Relaxed structures from a DFT study of Zr on Y's site in Y3Al5O12 (Ia-3d)

They can include metastable forms and reference structures, such as a clean host or a free molecule. Learned potentials proposed many of the starting structures, and made any amorphous part.

A periodic cell (Al20O48Y11Zr, charge +1), relaxed in r2SCAN:
80
Lattice="6.0052 6.0052 -6.0052 6.0052 6.0052 6.0052 6.0052 -6.0052 -6.0052" pbc="T T T"
O 11.75 0.557 -10.18
Al 10.529 -0.001 -9.012
Al 9.017 2.999 -9.006
Al 15.003 3.005 -9.004
O 13.21 2.3 -8.645
O 9.398 1.208 -8.406
Al 12.009 2.981 -7.507
O 8.41 3.378 -7.215
O 7.785 -0.368 -6.611
O 6.615 -4.224 -6.37
O 11.414 1.778 -6.365
O 12.612 4.209 -6.385
Al 9.004 -1.498 -6.003
Y 9.004 1.497 -6.008
Al 9.011 4.501 -5.987
Y 15.015 4.507 -6.008
Al 12.003 6 -6.005
O 6.607 1.794 -5.633
O 10.232 -0.369 -5.417
O 13.79 6.372 -5.407
O 7.812 5.639 -5.304
O 8.405 -2.644 -4.789
O 14.414 2.628 -4.802
O 9.609 3.36 -4.784
Y 6.011 -2.982 -4.521
Al 6.003 3.023 -4.511
Y 12.016 3.005 -4.503
O 6.367 -0.612 -4.225
O 12.398 0.596 -4.229
O 11.623 5.4 -4.215
O 8.624 1.221 -3.601
O 15.403 4.796 -3.612
O 9.268 7.171 -3.56
O 4.808 2.403 -3.369
O 7.206 3.701 -3.377
O 13.234 8.404 -3.37
Y 4.504 0.002 -3.006
Al 7.493 0 -3.006
Y 10.511 -0.004 -3.002
Al 3.015 3.005 -3.011
Al 9.002 2.997 -3.012
Zr 7.503 5.99 -2.993
Al 10.493 6.005 -3.005
Y 13.514 6.001 -3.008
O 4.807 -2.405 -2.642
O 10.79 2.411 -2.636
O 13.237 3.603 -2.638
O 9.278 4.831 -2.452
O 8.621 -1.223 -2.41
O 2.642 1.22 -2.397
O 6.368 0.611 -1.786
O 5.735 5.45 -1.831
O 11.624 6.61 -1.797
Y 6.015 2.989 -1.497
Al 12.018 2.997 -1.507
Y 12.012 9.01 -1.502
O 8.407 2.638 -1.223
O 3.625 3.389 -1.217
O 9.606 8.649 -1.228
O 7.81 6.378 -0.706
O 4.204 -0.366 -0.603
O 10.235 0.369 -0.59
O 11.389 4.217 -0.39
Al 0.012 -0.008 -0.007
Y 3.003 1.509 -0.028
Al 9.005 1.495 -0.007
Y 8.998 4.5 0.011
Al 6.014 6.011 0.001
Al 12.003 6.009 -0.006
Al 9.014 7.509 -0.022
O 5.386 1.787 0.382
O 6.611 4.222 0.362
O 11.414 10.234 0.356
O 10.21 6.368 0.597
O 9.629 2.618 1.211
Al 6.011 3.006 1.504
O 8.649 4.784 2.388
O 4.782 3.589 2.632
Al 7.523 6.004 2.997
O 6.395 5.41 4.221

A periodic cell (Al20O48Y11Zr, charge -1), relaxed in r2SCAN:
80
Lattice="6.0052 6.0052 -6.0052 6.0052 6.0052 6.0052 6.0052 -6.0052 -6.0052" pbc="T T T"
O 11.63 0.56 -10.228
Al 10.503 0 -9.013
O 13.25 2.384 -8.572
O 9.376 1.221 -8.418
Al 12.011 3.008 -7.493
O 8.421 3.365 -7.233
O 7.806 -0.367 -6.612
O 6.609 -4.247 -6.413
O 11.397 1.802 -6.36
O 12.616 4.229 -6.367
Al 9.022 -1.497 -6.004
Al 6.008 -0.017 -6.002
Al 12.026 0.025 -6.019
Y 9.011 1.498 -6.018
Al 9.024 4.491 -6.013
Y 15.019 4.513 -6.002
Al 6.015 5.986 -6.008
O 6.612 1.787 -5.652
O 10.238 -0.359 -5.409
O 7.785 5.57 -5.387
O 13.811 6.379 -5.409
O 8.422 -2.595 -4.762
O 14.422 2.647 -4.791
O 9.638 3.358 -4.806
Y 6.069 -3.087 -4.492
Al 6.007 3.007 -4.524
Y 12.022 3.013 -4.501
O 6.386 -0.591 -4.223
O 12.39 0.616 -4.219
O 11.66 5.414 -4.224
O 8.648 1.215 -3.622
O 15.378 4.788 -3.601
O 9.405 7.225 -3.568
O 4.804 2.412 -3.381
O 7.239 3.628 -3.436
O 13.228 8.409 -3.378
Y 4.511 0.002 -3.007
Al 7.512 0.004 -3.008
Y 10.519 0.004 -3.008
Al 3.016 2.997 -2.986
Al 9.01 3.016 -3.03
Zr 7.517 6.033 -3.031
Al 10.531 6.008 -3.005
Y 13.522 6.008 -3.006
Al 9.015 9.01 -2.985
O 4.806 -2.407 -2.635
O 10.799 2.404 -2.645
O 13.229 3.607 -2.637
O 8.646 -1.207 -2.39
O 2.64 1.218 -2.411
O 9.387 4.803 -2.45
O 6.386 0.603 -1.792
O 5.642 5.454 -1.803
O 11.661 6.601 -1.788
Al 12.013 2.999 -1.506
Y 6.052 3.078 -1.526
Y 12.025 9.006 -1.512
O 8.418 2.615 -1.249
O 3.603 3.376 -1.206
O 9.642 8.659 -1.211
O 4.219 -0.367 -0.599
O 10.232 0.368 -0.615
O 7.791 6.437 -0.627
O 11.425 4.209 -0.376
Y 8.977 4.526 -0.077
Al 6.006 0.025 -0.01
Al 9.019 1.506 -0.014
Al 9.023 7.526 -0.005
Y 2.953 1.486 0.084
O 11.394 10.215 0.346
O 5.423 1.803 0.365
O 6.612 4.248 0.384
O 10.226 6.381 0.59
O 9.605 2.635 1.198
Al 6.01 3.014 1.494
O 8.646 4.792 2.396
O 4.798 3.616 2.634
Al 9.024 3.011 2.976
Al 7.52 6.008 2.998
O 6.385 5.392 4.208

A periodic cell (Al20O48Y11Zr, atomic moments summing to 0.7 μB), relaxed in r2SCAN:
80
Lattice="6.0052 6.0052 -6.0052 6.0052 6.0052 6.0052 6.0052 -6.0052 -6.0052" pbc="T T T"
O 11.671 0.569 -10.208
Al 10.511 -0.001 -9.011
O 13.224 2.359 -8.613
O 9.38 1.215 -8.414
Al 12.006 2.994 -7.5
O 8.41 3.372 -7.224
O 7.795 -0.375 -6.609
O 6.612 -4.233 -6.375
O 11.398 1.789 -6.363
O 12.612 4.217 -6.378
Al 9.008 -1.508 -6.002
Al 6.004 -0.009 -6.005
Al 12.016 0.014 -6.013
Y 9.001 1.496 -6.017
Al 9.015 4.495 -6.001
Y 15.009 4.506 -6
Al 6.011 5.99 -6.003
O 6.607 1.786 -5.638
O 10.227 -0.372 -5.41
O 7.797 5.607 -5.365
O 13.8 6.38 -5.408
O 8.405 -2.637 -4.779
O 14.415 2.632 -4.793
O 9.624 3.357 -4.796
Y 6.022 -3.031 -4.497
Al 6.001 3.009 -4.515
Y 12.021 3.012 -4.503
O 6.375 -0.608 -4.22
O 12.385 0.604 -4.222
O 11.641 5.409 -4.221
O 8.637 1.216 -3.612
O 15.385 4.789 -3.603
O 9.351 7.202 -3.576
O 4.797 2.403 -3.373
O 7.22 3.645 -3.404
O 13.225 8.407 -3.379
Y 4.505 0 -3.007
Al 7.504 0 -3.006
Y 10.508 -0.002 -3.004
Al 3.007 2.999 -2.998
Al 9.005 3.007 -3.02
Zr 7.51 6.003 -3.005
Al 10.51 6.004 -3.005
Y 13.514 6.002 -3.006
Al 9.004 9.002 -2.991
O 4.798 -2.405 -2.639
O 10.795 2.404 -2.635
O 13.226 3.602 -2.631
O 8.635 -1.218 -2.4
O 2.637 1.214 -2.398
O 9.351 4.806 -2.435
O 6.375 0.606 -1.791
O 5.665 5.435 -1.807
O 11.643 6.601 -1.791
Y 6.022 3.03 -1.52
Al 12.013 2.996 -1.498
Y 12.017 8.999 -1.502
O 8.405 2.636 -1.232
O 3.609 3.369 -1.21
O 9.622 8.65 -1.216
O 4.213 -0.368 -0.603
O 10.228 0.37 -0.6
O 7.796 6.403 -0.647
O 11.406 4.21 -0.371
Al 6.004 0.007 -0.007
Y 2.987 1.487 0.025
Al 9.009 1.507 -0.009
Y 8.996 4.52 -0.031
Al 9.016 7.513 -0.01
O 5.401 1.795 0.363
O 6.612 4.23 0.363
O 11.398 10.22 0.354
O 10.219 6.372 0.597
O 9.614 2.635 1.204
Al 6.007 3.008 1.492
O 8.641 4.789 2.393
O 4.789 3.598 2.63
Al 9.012 3.005 2.992
Al 7.512 6.005 2.999
O 6.38 5.399 4.216

A periodic cell (Al40O96Y23Zr, charge +1), relaxed in r2SCAN:
160
Lattice="0 0 -12.0104 0 12.0104 0 12.0104 0 0" pbc="T T T"
Al 9.002 1.498 -12.004
Al 3.001 4.503 -12
Al 6.005 6.003 -12.009
Al 3.003 10.506 -11.991
O 5.38 1.779 -11.626
O 6.609 4.213 -11.637
O 0.609 7.801 -11.628
O 11.414 10.231 -11.65
O 7.785 0.366 -11.4
O 4.214 5.635 -11.391
O 10.227 6.372 -11.405
O 1.802 11.639 -11.307
O 9.633 2.617 -10.788
O 2.395 3.358 -10.785
O 8.413 8.641 -10.796
O 3.6 9.368 -10.788
Y 0.003 3.025 -10.514
Al 6.01 2.995 -10.507
Al 0 9.027 -10.511
Y 6.011 9 -10.512
O 11.743 0.553 -10.176
O 0.369 5.392 -10.224
O 6.371 6.613 -10.217
O 5.616 11.405 -10.218
O 3.27 1.168 -9.562
O 8.644 4.786 -9.612
O 2.616 7.232 -9.602
O 9.397 10.8 -9.613
O 7.228 2.391 -9.375
O 4.78 3.575 -9.377
O 10.812 8.408 -9.374
O 1.201 9.714 -9.378
Zr 1.502 -0.001 -9.008
Al 4.491 0 -9.009
Y 7.507 -0.001 -9.008
Al 10.522 0 -9.008
Al 2.995 3.005 -8.999
Al 9.015 3.001 -9.005
Al 1.494 6.005 -9.008
Y 4.501 6.005 -9.008
Al 7.51 6.004 -9.008
Y 10.508 6.004 -9.009
Al 2.996 9.005 -9.017
Al 9.015 9.008 -9.01
O 1.201 2.299 -8.637
O 10.811 3.603 -8.641
O 4.78 8.434 -8.639
O 7.228 9.617 -8.641
O 3.271 10.841 -8.455
O 9.397 1.209 -8.403
O 2.616 4.778 -8.414
O 8.645 7.222 -8.404
O 5.616 0.604 -7.798
O 6.371 5.396 -7.799
O 0.368 6.619 -7.793
O 11.742 11.456 -7.839
Al 0 2.983 -7.505
Y 6.01 3.009 -7.504
Y 0.006 8.988 -7.502
Al 6.01 9.014 -7.509
O 3.6 2.641 -7.228
O 8.412 3.368 -7.22
O 2.396 8.652 -7.231
O 9.633 9.392 -7.228
O 1.801 0.37 -6.711
O 10.226 5.639 -6.61
O 4.214 6.376 -6.624
O 7.785 11.643 -6.616
O 11.413 1.779 -6.366
O 0.609 4.21 -6.387
O 6.609 7.796 -6.38
O 5.379 10.23 -6.389
Al 0.007 0.009 -6.003
Al 5.997 0.002 -6.006
Al 3.002 1.503 -6.025
Y 9.002 1.503 -5.998
Y 3.003 4.505 -5.998
Al 9.012 4.505 -6.003
Al 0 6.003 -6.005
Al 6.005 6.006 -6.007
Al 3.001 7.507 -6.016
Y 9.006 7.509 -6.002
Y 2.996 10.504 -5.985
Al 9.003 10.511 -6.012
O 6.6 1.787 -5.639
O 5.396 4.219 -5.637
O 11.41 7.8 -5.636
O 0.607 10.233 -5.65
O 4.2 0.366 -5.405
O 7.793 5.637 -5.405
O 1.786 6.376 -5.409
O 10.233 11.641 -5.432
O 2.393 2.62 -4.799
O 9.616 3.371 -4.788
O 3.603 8.638 -4.797
O 8.404 9.382 -4.794
Y -0.001 3.01 -4.502
Al 6.001 3.004 -4.502
Al 0.001 9.018 -4.505
Y 6.006 9.004 -4.506
O 0.387 0.594 -4.23
O 11.645 5.399 -4.219
O 5.633 6.61 -4.22
O 6.367 11.406 -4.221
O 8.642 1.209 -3.611
O 3.367 4.788 -3.61
O 9.38 7.222 -3.609
O 2.634 10.795 -3.616
O 4.785 2.398 -3.37
O 7.219 3.602 -3.369
O 1.216 8.411 -3.374
O 10.798 9.627 -3.373
Al 1.509 0 -3.003
Y 4.504 0.002 -3.001
Al 7.502 -0.001 -3.003
Y 10.511 0 -3.002
Al 3.002 3.003 -3.005
Al 9.008 3.001 -3.001
Y 1.501 6.004 -3.003
Al 4.503 6.004 -3.003
Y 7.506 6.006 -3.004
Al 10.51 6.005 -3.003
Al 3.003 9.007 -3
Al 9.008 9.009 -3.004
O 10.798 2.383 -2.632
O 1.216 3.599 -2.632
O 7.22 8.407 -2.636
O 4.787 9.613 -2.636
O 2.633 1.215 -2.39
O 9.379 4.788 -2.397
O 3.368 7.221 -2.397
O 8.642 10.801 -2.394
O 6.368 0.604 -1.785
O 5.634 5.398 -1.786
O 11.645 6.611 -1.786
O 0.387 11.416 -1.776
Al 0.001 2.992 -1.5
Y 6.003 3.002 -1.499
Y -0.001 9 -1.504
Al 6.001 9.005 -1.503
O 8.404 2.628 -1.211
O 3.602 3.373 -1.209
O 9.616 8.639 -1.217
O 2.393 9.389 -1.207
O 10.233 0.37 -0.573
O 1.787 5.634 -0.597
O 7.794 6.371 -0.601
O 4.201 11.643 -0.6
O 0.607 1.777 -0.355
O 11.41 4.211 -0.37
O 5.397 7.79 -0.369
O 6.601 10.222 -0.366
Y 2.998 1.506 -0.022
Y 9.01 4.501 -0.001
Al 0 6.008 0
Y 3.003 7.504 -0.009
Al 9.012 7.504 -0.002
Y 9.003 10.506 -0.008
Al 0.008 12.001 -0.003
Al 5.998 12.007 0.001

A periodic cell (Al40O96Y23Zr, charge -1), relaxed in r2SCAN:
160
Lattice="0 0 -12.0104 0 12.0104 0 12.0104 0 0" pbc="T T T"
Al 5.989 -0.001 -12.008
Al 9.004 1.49 -12.007
Al 3.009 4.495 -11.999
Y 9.035 4.487 -11.991
Al 0.009 5.982 -12.001
Y 2.93 1.475 -11.911
O 0.605 7.782 -11.656
O 11.376 10.203 -11.665
O 5.405 1.778 -11.615
O 6.609 4.211 -11.636
O 7.787 0.359 -11.408
O 4.226 5.634 -11.405
O 10.229 6.372 -11.406
O 1.766 11.563 -11.384
O 9.606 2.608 -10.786
O 2.407 3.399 -10.756
O 8.408 8.631 -10.8
O 3.632 9.355 -10.814
Y 0.071 2.904 -10.482
Al 6.007 3 -10.498
Y 6.009 9.002 -10.515
Al 12.008 9.004 -10.533
O 11.628 0.55 -10.221
O 0.385 5.408 -10.221
O 6.383 6.608 -10.222
O 5.641 11.4 -10.221
O 3.383 1.214 -9.558
O 8.647 4.787 -9.61
O 2.641 7.219 -9.625
O 9.368 10.792 -9.615
O 7.224 2.4 -9.367
O 4.796 3.611 -9.366
O 10.805 8.414 -9.384
O 1.227 9.634 -9.444
Zr 1.5 0.028 -9.036
Al 4.515 -0.001 -9.004
Y 7.506 0 -9.008
Al 3.006 3.002 -8.978
Al 9.022 3 -9.006
Al 1.512 6.007 -9.008
Y 4.509 6.007 -9.007
Al 7.518 6.005 -9.007
Y 10.534 5.999 -9.01
Al 2.999 9.018 -9.037
Al 9.019 9.007 -9.01
Al 10.496 12.007 -9.006
O 1.234 2.377 -8.561
O 10.807 3.595 -8.631
O 4.791 8.407 -8.646
O 7.224 9.608 -8.646
O 3.366 10.807 -8.455
O 9.37 1.213 -8.398
O 2.641 4.796 -8.385
O 8.649 7.221 -8.404
O 5.643 0.607 -7.79
O 6.382 5.405 -7.791
O 0.382 6.609 -7.795
O 11.645 11.457 -7.804
Y 6.011 3.009 -7.499
Al 12.008 3.009 -7.482
Al 6.006 9.012 -7.515
Y 0.055 9.091 -7.536
O 2.402 8.627 -7.253
O 3.635 2.657 -7.201
O 8.409 3.378 -7.215
O 9.611 9.399 -7.23
O 1.774 0.436 -6.631
O 10.229 5.638 -6.609
O 4.225 6.382 -6.609
O 7.788 11.648 -6.606
O 11.379 1.806 -6.353
O 0.604 4.23 -6.359
O 6.609 7.8 -6.378
O 5.4 10.233 -6.396
Y 2.946 10.539 -6.088
Al 0.002 0.029 -6.015
Al 5.992 0.003 -6.004
Al 3.003 1.525 -6.001
Y 9.002 1.507 -6
Y 3.004 4.515 -5.994
Al 9.011 4.513 -6.002
Al 0.008 6.027 -6.014
Al 6.012 6.014 -6.003
Al 3.007 7.52 -6.017
Y 9.03 7.52 -6.023
Al 9.005 10.518 -6.009
O 11.412 7.812 -5.655
O 6.604 1.793 -5.628
O 5.409 4.229 -5.626
O 0.599 10.255 -5.625
O 4.206 0.377 -5.411
O 7.798 5.648 -5.4
O 1.795 6.387 -5.401
O 10.22 11.649 -5.404
O 2.396 2.648 -4.779
O 9.602 3.38 -4.78
O 3.6 8.658 -4.81
O 8.402 9.381 -4.797
Al 6 3.007 -4.494
Y 12.009 3.012 -4.494
Y 5.981 9.026 -4.517
Al 12.005 9.02 -4.517
O 0.36 0.617 -4.217
O 11.642 5.415 -4.22
O 5.633 6.614 -4.217
O 6.362 11.408 -4.218
O 8.629 1.214 -3.605
O 3.368 4.788 -3.594
O 9.377 7.22 -3.611
O 2.619 10.798 -3.605
O 4.782 2.399 -3.369
O 7.213 3.607 -3.359
O 1.205 8.403 -3.385
O 10.786 9.612 -3.378
Al 1.489 0 -3.004
Y 4.478 0.004 -2.996
Al 7.494 0 -3.002
Y 10.503 0 -3.004
Al 2.992 2.993 -2.979
Al 8.999 3.003 -2.994
Y 1.5 6.004 -3.002
Al 4.503 6.005 -3.002
Y 7.505 6.003 -3.001
Al 10.508 6.005 -3.002
Al 2.993 9.017 -3.024
Al 9 9.006 -3.011
O 10.785 2.398 -2.631
O 1.204 3.609 -2.623
O 7.213 8.403 -2.645
O 4.783 9.612 -2.636
O 2.616 1.213 -2.404
O 9.378 4.79 -2.395
O 3.368 7.224 -2.412
O 8.629 10.794 -2.402
O 6.364 0.603 -1.784
O 5.632 5.397 -1.787
O 11.642 6.596 -1.785
O 0.359 11.388 -1.793
Y 5.977 2.984 -1.484
Al 12.002 2.992 -1.492
Al 6 9.004 -1.51
Y 12.008 8.996 -1.512
O 8.403 2.628 -1.208
O 3.597 3.355 -1.195
O 9.602 8.629 -1.226
O 2.396 9.362 -1.228
O 10.215 0.358 -0.607
O 1.797 5.626 -0.607
O 7.798 6.361 -0.605
O 4.205 11.634 -0.591
O 0.593 1.749 -0.395
O 11.414 4.198 -0.352
O 5.409 7.783 -0.378
O 6.603 10.219 -0.375
Al 6.012 5.997 0
Y 3.003 7.497 -0.01
Al 9.011 7.497 -0.004
Al 3.003 10.485 -0.006
Y 9.001 10.502 -0.006
Al 12.006 11.981 0.001

A periodic cell (Al40O96Y23Zr, atomic moments summing to 0.7 μB), relaxed in r2SCAN:
160
Lattice="0 0 -12.0104 0 12.0104 0 12.0104 0 0" pbc="T T T"
Y 2.975 1.485 -11.974
Al 9.005 1.496 -12.006
Al 3.004 4.496 -11.999
Y 9.018 4.496 -12.004
Al 0.004 5.994 -12.007
Al 3.002 10.495 -12.007
Al 0.004 11.992 -12.004
O 11.396 10.215 -11.656
O 5.391 1.78 -11.625
O 6.611 4.213 -11.638
O 0.607 7.788 -11.645
O 7.787 0.364 -11.407
O 4.219 5.633 -11.401
O 10.227 6.37 -11.406
O 1.785 11.605 -11.363
O 9.622 2.617 -10.788
O 2.398 3.369 -10.776
O 8.408 8.636 -10.799
O 3.617 9.362 -10.803
Y 0.028 2.967 -10.493
Al 6.008 2.999 -10.504
Al 0.001 9.011 -10.523
Y 6.009 9.004 -10.513
O 11.675 0.562 -10.201
O 0.373 5.394 -10.22
O 6.375 6.609 -10.221
O 5.634 11.404 -10.222
O 3.339 1.194 -9.571
O 8.646 4.788 -9.61
O 2.628 7.224 -9.615
O 9.379 10.797 -9.615
O 7.226 2.398 -9.372
O 4.787 3.596 -9.374
O 10.806 8.409 -9.381
O 1.218 9.656 -9.414
Zr 1.502 -0.001 -9.007
Al 4.506 0 -9.008
Y 7.507 -0.001 -9.009
Al 10.508 0 -9.008
Al 2.999 2.997 -8.99
Al 9.016 3.002 -9.004
Al 1.5 6.006 -9.008
Y 4.502 6.006 -9.008
Al 7.512 6.005 -9.008
Y 10.518 6.006 -9.008
Al 2.999 9.014 -9.026
Al 9.016 9.008 -9.011
O 1.218 2.355 -8.603
O 10.807 3.602 -8.635
O 4.787 8.415 -8.641
O 7.226 9.612 -8.644
O 9.379 1.214 -8.402
O 2.628 4.787 -8.4
O 8.645 7.222 -8.405
O 3.339 10.817 -8.445
O 5.635 0.606 -7.795
O 6.375 5.402 -7.795
O 0.373 6.617 -7.795
O 11.674 11.447 -7.814
Al 0.001 3 -7.493
Y 6.009 3.007 -7.503
Y 0.027 9.043 -7.525
Al 6.008 9.012 -7.512
O 3.617 2.648 -7.213
O 8.408 3.375 -7.217
O 2.398 8.642 -7.239
O 9.622 9.394 -7.227
O 1.785 0.405 -6.654
O 10.227 5.641 -6.609
O 4.219 6.378 -6.615
O 7.788 11.646 -6.61
O 11.396 1.795 -6.36
O 0.607 4.223 -6.371
O 6.61 7.798 -6.378
O 5.391 10.23 -6.391
Al 0.004 0.018 -6.012
Al 5.997 0.004 -6.006
Al 3.002 1.515 -6.009
Y 9.004 1.505 -6.001
Y 3.004 4.511 -5.997
Al 9.011 4.51 -6.002
Al 0.003 6.016 -6.008
Al 6.008 6.01 -6.006
Al 3.004 7.514 -6.016
Y 9.017 7.515 -6.012
Y 2.976 10.528 -6.041
Al 9.005 10.515 -6.009
O 6.605 1.791 -5.633
O 5.403 4.223 -5.631
O 11.412 7.808 -5.649
O 0.605 10.242 -5.64
O 4.207 0.374 -5.406
O 7.795 5.643 -5.402
O 1.791 6.382 -5.404
O 10.226 11.644 -5.412
O 2.396 2.638 -4.785
O 9.61 3.376 -4.785
O 3.601 8.652 -4.805
O 8.403 9.381 -4.795
Y -0.001 3.011 -4.497
Al 6.002 3.006 -4.498
Y 5.996 9.015 -4.512
Al 12.009 9.019 -4.512
O 0.375 0.608 -4.221
O 11.645 5.407 -4.219
O 5.634 6.613 -4.218
O 6.367 11.408 -4.22
O 8.639 1.213 -3.606
O 3.368 4.789 -3.601
O 9.38 7.221 -3.611
O 2.629 10.798 -3.614
O 4.786 2.399 -3.367
O 7.218 3.607 -3.365
O 1.211 8.406 -3.38
O 10.794 9.618 -3.374
Al 1.502 0 -3.003
Y 4.494 0 -3.003
Al 7.501 0 -3.003
Y 10.51 0.001 -3.002
Al 2.999 2.999 -2.992
Al 9.005 3.002 -2.998
Y 1.501 6.004 -3.003
Al 4.503 6.005 -3.003
Y 7.507 6.005 -3.003
Al 10.51 6.005 -3.003
Al 2.999 9.011 -3.014
Al 9.005 9.008 -3.007
O 10.794 2.393 -2.63
O 1.211 3.604 -2.626
O 7.217 8.404 -2.641
O 4.786 9.612 -2.638
O 2.629 1.212 -2.391
O 9.379 4.79 -2.395
O 3.368 7.222 -2.406
O 8.638 10.797 -2.399
O 6.367 0.603 -1.786
O 5.633 5.397 -1.787
O 11.645 6.603 -1.786
O 0.375 11.403 -1.784
Al -0.001 2.992 -1.493
Y 5.996 2.996 -1.493
Y -0.001 8.999 -1.508
Al 6.002 9.004 -1.508
O 8.403 2.63 -1.21
O 3.601 3.359 -1.201
O 9.611 8.634 -1.221
O 2.396 9.373 -1.22
O 10.226 0.367 -0.592
O 1.792 5.628 -0.602
O 7.795 6.367 -0.604
O 4.206 11.638 -0.599
O 0.605 1.768 -0.366
O 11.411 4.203 -0.357
O 5.402 7.787 -0.374
O 6.605 10.22 -0.373
Al 6.008 6.001 0
Y 3.003 7.5 -0.009
Al 9.011 7.5 -0.004
Y 9.004 10.506 -0.005
Al 5.997 12.007 0

A periodic cell (Al20O48Y11Zr, charge +1), relaxed in HSE06:
80
Lattice="6.0052 6.0052 -6.0052 6.0052 6.0052 6.0052 6.0052 -6.0052 -6.0052" pbc="T T T"
O 11.751 0.551 -10.174
Al 10.524 -0.001 -9.011
Al 9.017 3.001 -9.005
Al 15.007 3.005 -9.002
O 13.209 2.299 -8.646
O 9.392 1.207 -8.406
Al 12.009 2.979 -7.509
O 8.411 3.376 -7.211
O 7.79 -0.365 -6.608
O 6.611 -4.222 -6.363
O 11.412 1.781 -6.364
O 12.61 4.204 -6.383
Al 9.004 -1.502 -6.004
Y 9.004 1.5 -6.009
Al 9.013 4.502 -5.986
Y 15.011 4.503 -6.008
Al 6.014 5.996 -6.011
Al 12.005 5.999 -6.007
O 6.606 1.8 -5.634
O 10.228 -0.367 -5.422
O 13.795 6.368 -5.408
O 7.813 5.639 -5.305
O 8.405 -2.648 -4.789
O 14.416 2.627 -4.806
O 9.609 3.357 -4.787
Y 6.012 -2.983 -4.514
Al 6.003 3.025 -4.508
Y 12.017 3.002 -4.507
O 6.367 -0.61 -4.22
O 12.391 0.594 -4.225
O 11.629 5.4 -4.213
O 8.63 1.219 -3.602
O 15.398 4.797 -3.611
O 9.271 7.168 -3.557
O 4.81 2.404 -3.366
O 7.203 3.708 -3.371
O 13.231 8.406 -3.369
Y 4.505 -0.001 -3.006
Al 7.498 0 -3.005
Y 10.51 -0.002 -3.005
Al 3.011 3.003 -3.011
Al 9.003 2.999 -3.014
Zr 7.509 6.003 -3.005
Al 10.498 6.004 -3.006
Y 13.514 6.004 -3.005
O 4.81 -2.405 -2.645
O 10.794 2.415 -2.639
O 13.231 3.603 -2.642
O 9.272 4.839 -2.454
O 8.63 -1.22 -2.41
O 2.644 1.214 -2.396
O 6.366 0.609 -1.791
O 5.744 5.453 -1.84
O 11.629 6.609 -1.798
Y 6.012 2.981 -1.498
Al 12.017 2.997 -1.505
Y 12.015 9.007 -1.504
O 8.406 2.646 -1.222
O 3.624 3.383 -1.216
O 9.609 8.651 -1.224
O 7.813 6.369 -0.71
O 4.201 -0.361 -0.601
O 10.229 0.366 -0.588
O 11.392 4.214 -0.383
Y 2.998 1.508 -0.025
Al 9.004 1.5 -0.007
Y 9.004 4.496 0.018
Al 6.013 6.013 0
Al 12.004 6.01 -0.004
Al 9.012 7.506 -0.026
O 5.387 1.789 0.378
O 6.611 4.22 0.352
O 11.412 10.228 0.352
O 10.206 6.364 0.596
O 9.629 2.621 1.21
Al 6.012 3.006 1.499
O 8.649 4.789 2.39
O 4.788 3.588 2.633
Al 7.518 6.005 3
O 6.386 5.409 4.219

A periodic cell (Al20O48Y11Zr, net moment 1 μB), relaxed in HSE06:
80
Lattice="6.0052 6.0052 -6.0052 6.0052 6.0052 6.0052 6.0052 -6.0052 -6.0052" pbc="T T T"
O 11.677 0.57 -10.202
Al 10.511 -0.001 -9.011
O 13.222 2.359 -8.62
O 9.376 1.211 -8.413
Al 12.01 2.994 -7.501
O 8.409 3.365 -7.22
O 7.798 -0.368 -6.609
O 6.612 -4.227 -6.374
O 11.401 1.79 -6.364
O 12.612 4.214 -6.372
Al 9.008 -1.505 -6.003
Al 12.018 0.011 -6.015
Y 9.008 1.497 -6.011
Al 9.011 4.495 -6
Y 15.013 4.506 -6.006
Al 6.013 5.993 -6.002
O 6.607 1.79 -5.645
O 10.225 -0.367 -5.411
O 7.799 5.613 -5.365
O 13.803 6.372 -5.408
O 8.405 -2.638 -4.784
O 14.415 2.638 -4.796
O 9.62 3.358 -4.797
Y 6.026 -3.032 -4.499
Al 6.005 3.01 -4.515
Y 12.014 3.005 -4.504
O 6.371 -0.606 -4.217
O 12.381 0.602 -4.219
O 11.646 5.407 -4.217
O 8.64 1.213 -3.609
O 15.381 4.792 -3.603
O 9.345 7.196 -3.576
O 4.803 2.405 -3.37
O 7.217 3.645 -3.397
O 13.223 8.407 -3.373
Y 4.505 -0.001 -3.006
Al 7.504 -0.001 -3.006
Y 10.51 -0.001 -3.006
Al 3.008 2.998 -2.998
Al 9.004 3.008 -3.017
Zr 7.508 6.004 -3.005
Al 10.51 6.004 -3.005
Y 13.514 6.004 -3.005
Al 9.004 9.001 -2.994
O 4.803 -2.407 -2.641
O 10.796 2.405 -2.639
O 13.224 3.602 -2.638
O 8.64 -1.214 -2.402
O 2.64 1.211 -2.4
O 9.345 4.813 -2.435
O 6.371 0.604 -1.794
O 5.671 5.434 -1.814
O 11.646 6.602 -1.793
Y 6.025 3.03 -1.513
Al 12.013 2.997 -1.501
Y 12.014 9.005 -1.507
O 8.404 2.636 -1.227
O 3.609 3.368 -1.208
O 9.62 8.651 -1.214
O 4.208 -0.365 -0.6
O 10.225 0.366 -0.6
O 7.799 6.396 -0.647
O 11.407 4.207 -0.369
Al 6.003 0.006 -0.006
Y 2.985 1.492 0.026
Al 9.008 1.504 -0.008
Y 8.991 4.512 -0.032
Al 12.008 5.997 0
Al 9.011 7.514 -0.011
O 5.401 1.797 0.362
O 6.612 4.225 0.363
O 11.401 10.219 0.353
O 10.213 6.369 0.594
O 9.614 2.636 1.202
Al 6.008 3.007 1.495
O 8.645 4.793 2.395
O 4.791 3.599 2.633
Al 9.013 3.005 2.992
Al 7.511 6.005 3
O 6.376 5.401 4.213
